Relaxed structures: LaYAl2O6

In LaYAl2O6, a fraction x of the Al atoms was replaced by Sc. Every composition used one cell of 20 atoms with 4 of these sites, and the atoms and the lattice relaxed.

LaYSc2O6 (I-42m), relaxed in PBEsol (VASP):
{"group": "I-42m", "cell": {"a": 5.597, "c": 8.017}, "sites": [["La", "2a", 0, 0, 0], ["O", "4c", 0, 0.5, 0], ["O", "8i", 0.169, 0.169, 0.2647], ["Sc", "4d", 0, 0.5, 0.25], ["Y", "2b", 0, 0, 0.5]]}
